Relaxed structures: GeSiC2

In GeSiC2, every Ge atom was replaced by Ti, Sn, Hf or Pb. Each began in the structure of GeSiC2, and the atoms and the lattice relaxed within its symmetry.

GeSiC2 (P-4m2), relaxed in PBE (VASP):
{"group": "P-4m2", "cell": {"a": 3.177, "c": 4.486}, "sites": [["C", "2g", 0, 0.5, 0.7644], ["Ge", "1d", 0, 0, 0.5], ["Si", "1b", 0.5, 0.5, 0]]}

GeSiC2 (P-4m2), relaxed in r2SCAN+rVV10 (VASP):
{"group": "P-4m2", "cell": {"a": 3.16, "c": 4.462}, "sites": [["C", "2g", 0, 0.5, 0.7653], ["Ge", "1d", 0, 0, 0.5], ["Si", "1b", 0.5, 0.5, 0]]}

TiSiC2 (P-4m2), relaxed in r2SCAN+rVV10 (VASP):
{"group": "P-4m2", "cell": {"a": 3.185, "c": 4.618}, "sites": [["C", "2g", 0, 0.5, 0.7716], ["Si", "1b", 0.5, 0.5, 0], ["Ti", "1d", 0, 0, 0.5]]}

SnSiC2 (P-4m2), relaxed in PBE (VASP):
{"group": "P-4m2", "cell": {"a": 3.327, "c": 4.762}, "sites": [["C", "2g", 0, 0.5, 0.7902], ["Si", "1b", 0.5, 0.5, 0], ["Sn", "1d", 0, 0, 0.5]]}

SnSiC2 (P-4m2), relaxed in LDA (GPAW):
{"group": "P-4m2", "cell": {"a": 3.28, "c": 4.681}, "sites": [["C", "2g", 0, 0.5, 0.7882], ["Si", "1b", 0.5, 0.5, 0], ["Sn", "1d", 0, 0, 0.5]]}

SnSiC2 (P-4m2), relaxed in r2SCAN+rVV10 (VASP):
{"group": "P-4m2", "cell": {"a": 3.305, "c": 4.735}, "sites": [["C", "2g", 0, 0.5, 0.7907], ["Si", "1b", 0.5, 0.5, 0], ["Sn", "1d", 0, 0, 0.5]]}

HfSiC2 (P-4m2), relaxed in PBE (VASP):
{"group": "P-4m2", "cell": {"a": 3.312, "c": 4.824}, "sites": [["C", "2g", 0, 0.5, 0.784], ["Hf", "1d", 0, 0, 0.5], ["Si", "1b", 0.5, 0.5, 0]]}

HfSiC2 (P-4m2), relaxed in LDA (GPAW):
{"group": "P-4m2", "cell": {"a": 3.265, "c": 4.764}, "sites": [["C", "2g", 0, 0.5, 0.7841], ["Hf", "1d", 0, 0, 0.5], ["Si", "1b", 0.5, 0.5, 0]]}

HfSiC2 (P-4m2), relaxed in r2SCAN+rVV10 (VASP):
{"group": "P-4m2", "cell": {"a": 3.294, "c": 4.789}, "sites": [["C", "2g", 0, 0.5, 0.7838], ["Hf", "1d", 0, 0, 0.5], ["Si", "1b", 0.5, 0.5, 0]]}

PbSiC2 (P-4m2), relaxed in PBE (VASP):
{"group": "P-4m2", "cell": {"a": 3.387, "c": 4.915}, "sites": [["C", "2g", 0, 0.5, 0.8049], ["Pb", "1d", 0, 0, 0.5], ["Si", "1b", 0.5, 0.5, 0]]}

PbSiC2 (P-4m2), relaxed in LDA (GPAW):
{"group": "P-4m2", "cell": {"a": 3.337, "c": 4.814}, "sites": [["C", "2g", 0, 0.5, 0.802], ["Pb", "1d", 0, 0, 0.5], ["Si", "1b", 0.5, 0.5, 0]]}

PbSiC2 (P-4m2), relaxed in r2SCAN+rVV10 (VASP):
{"group": "P-4m2", "cell": {"a": 3.367, "c": 4.902}, "sites": [["C", "2g", 0, 0.5, 0.8073], ["Pb", "1d", 0, 0, 0.5], ["Si", "1b", 0.5, 0.5, 0]]}

SnSiC2 (P-4m2), held on the lattice of GeSiC2, relaxed in PBE (VASP):
{"group": "P-4m2", "cell": {"a": 3.177, "c": 4.487}, "sites": [["C", "2g", 0, 0.5, 0.7925], ["Si", "1b", 0.5, 0.5, 0], ["Sn", "1d", 0, 0, 0.5]]}

SnSiC2 (P-4m2), held on the lattice of GeSiC2, relaxed in LDA (GPAW):
{"group": "P-4m2", "cell": {"a": 3.142, "c": 4.434}, "sites": [["C", "2g", 0, 0.5, 0.7903], ["Si", "1b", 0.5, 0.5, 0], ["Sn", "1d", 0, 0, 0.5]]}

SnSiC2 (P-4m2), held on the lattice of GeSiC2, relaxed in r2SCAN+rVV10 (VASP):
{"group": "P-4m2", "cell": {"a": 3.16, "c": 4.462}, "sites": [["C", "2g", 0, 0.5, 0.7937], ["Si", "1b", 0.5, 0.5, 0], ["Sn", "1d", 0, 0, 0.5]]}
